Relaxed structures: YScSn

One point defect at a time was put into YScSn: Sc vacancy; Sn-on-Sc antisite; Sc-on-Sn antisite. The perfect cell has 24 atoms. Its lattice was held, and the atoms relaxed.

YScSn (P4/nmm), relaxed in PBEsol (VASP):
{"group": "P4/nmm", "origin": 2, "cell": {"a": 4.357, "c": 8.077}, "sites": [["Sc", "2a", 0.25, 0.75, 0], ["Sn", "2c", 0.25, 0.25, 0.7375], ["Y", "2c", 0.25, 0.25, 0.3465]]}

A neutral Sc vacancy in YScSn (P4/nmm), 24-atom cell, relaxed in r2SCAN (VASP):
{"group": "I-4m2", "cell": {"a": 8.836, "c": 16.311}, "sites": [["Sc", "2b", 0, 0, 0.5], ["Sc", "4f", 0, 0.5, 0.0005], ["Sc", "8g", 0.2298, 0.2298, 0], ["Sn", "8i", 0, 0.2517, 0.6263], ["Sn", "8i", 0, 0.2524, 0.1348], ["Y", "8i", 0, 0.2495, 0.825], ["Y", "8i", 0, 0.2495, 0.3272]]}

A neutral Sc vacancy in YScSn (P4/nmm), 24-atom cell, relaxed in PBEsol (VASP):
{"group": "I-4m2", "cell": {"a": 8.714, "c": 16.154}, "sites": [["Sc", "2b", 0, 0, 0.5], ["Sc", "4f", 0, 0.5, 0.001], ["Sc", "8g", 0.2279, 0.2279, 0], ["Sn", "8i", 0, 0.2534, 0.6254], ["Sn", "8i", 0, 0.2537, 0.1357], ["Y", "8i", 0, 0.2464, 0.3271], ["Y", "8i", 0, 0.2486, 0.8238]]}

A neutral Sn-on-Sc antisite in YScSn (P4/nmm), 24-atom cell, relaxed in r2SCAN (VASP):
{"group": "I-4m2", "cell": {"a": 8.836, "c": 16.311}, "sites": [["Sc", "2b", 0, 0, 0.5], ["Sc", "4f", 0, 0.5, 0.0011], ["Sc", "8g", 0.2389, 0.2389, 0], ["Sn", "2a", 0, 0, 0], ["Sn", "8i", 0, 0.2556, 0.6277], ["Sn", "8i", 0, 0.2626, 0.1378], ["Y", "8i", 0, 0.2425, 0.3275], ["Y", "8i", 0, 0.2447, 0.8272]]}

A neutral Sn-on-Sc antisite in YScSn (P4/nmm), 24-atom cell, relaxed in PBEsol (VASP):
{"group": "I-4m2", "cell": {"a": 8.714, "c": 16.154}, "sites": [["Sc", "2a", 0, 0, 0], ["Sc", "4f", 0, 0.5, 0.5014], ["Sc", "8g", 0.2401, 0.2401, 0.5], ["Sn", "2b", 0, 0, 0.5], ["Sn", "8i", 0, 0.2559, 0.1276], ["Sn", "8i", 0, 0.2627, 0.6376], ["Y", "8i", 0, 0.241, 0.8274], ["Y", "8i", 0, 0.2454, 0.3262]]}

A neutral Sc-on-Sn antisite in YScSn (P4/nmm), 24-atom cell, relaxed in r2SCAN (VASP):
{"group": "I4mm", "cell": {"a": 8.836, "c": 16.311}, "sites": [["Sc", "2a", 0, 0, 0.3728], ["Sc", "8d", 0, 0.2494, 0.0019], ["Sc", "8d", 0, 0.2534, 0.5008], ["Sn", "2a", 0, 0, 0.8704], ["Sn", "4b", 0, 0.5, 0.3672], ["Sn", "8c", 0.2498, 0.2498, 0.6302], ["Y", "2a", 0, 0, 0.1721], ["Y", "2a", 0, 0, 0.67], ["Y", "4b", 0, 0.5, 0.1746], ["Y", "8c", 0.2427, 0.2427, 0.8248]]}

A neutral Sc-on-Sn antisite in YScSn (P4/nmm), 24-atom cell, relaxed in PBEsol (VASP):
{"group": "I4mm", "cell": {"a": 8.714, "c": 16.154}, "sites": [["Sc", "2a", 0, 0, 0.3721], ["Sc", "8d", 0, 0.2495, 0.0018], ["Sc", "8d", 0, 0.2527, 0.5007], ["Sn", "2a", 0, 0, 0.8702], ["Sn", "4b", 0, 0.5, 0.3674], ["Sn", "8c", 0.2499, 0.2499, 0.1305], ["Y", "2a", 0, 0, 0.1717], ["Y", "2a", 0, 0, 0.6707], ["Y", "4b", 0, 0.5, 0.1749], ["Y", "8c", 0.2421, 0.2421, 0.8248]]}
